Relaxed structures: MgGeTe2

In MgGeTe2, every Te atom was replaced by S or Se. Each began in the structure of MgGeTe2, and the atoms and the lattice relaxed within its symmetry.

MgGeTe2 (R-3m), relaxed in WC (GPAW):
{"group": "R-3m", "cell": {"a": 4.209, "c": 20.37}, "sites": [["Ge", "3b", 0, 0, 0.5], ["Mg", "3a", 0, 0, 0], ["Te", "6c", 0, 0, 0.2501]]}

MgGeTe2 (R-3m), relaxed in optB88-vdW (SIESTA):
{"group": "R-3m", "cell": {"a": 4.307, "c": 20.926}, "sites": [["Ge", "3b", 0, 0, 0.5], ["Mg", "3a", 0, 0, 0], ["Te", "6c", 0, 0, 0.2522]]}

MgGeSe2 (R-3m), relaxed in r2SCAN (VASP):
{"group": "R-3m", "cell": {"a": 3.947, "c": 19.292}, "sites": [["Ge", "3b", 0, 0, 0.5], ["Mg", "3a", 0, 0, 0], ["Se", "6c", 0, 0, 0.2533]]}

MgGeSe2 (R-3m), relaxed in WC (GPAW):
{"group": "R-3m", "cell": {"a": 3.928, "c": 19.116}, "sites": [["Ge", "3b", 0, 0, 0.5], ["Mg", "3a", 0, 0, 0], ["Se", "6c", 0, 0, 0.2525]]}

MgGeSe2 (R-3m), relaxed in optB88-vdW (SIESTA):
{"group": "R-3m", "cell": {"a": 4.006, "c": 19.602}, "sites": [["Ge", "3b", 0, 0, 0.5], ["Mg", "3a", 0, 0, 0], ["Se", "6c", 0, 0, 0.2545]]}
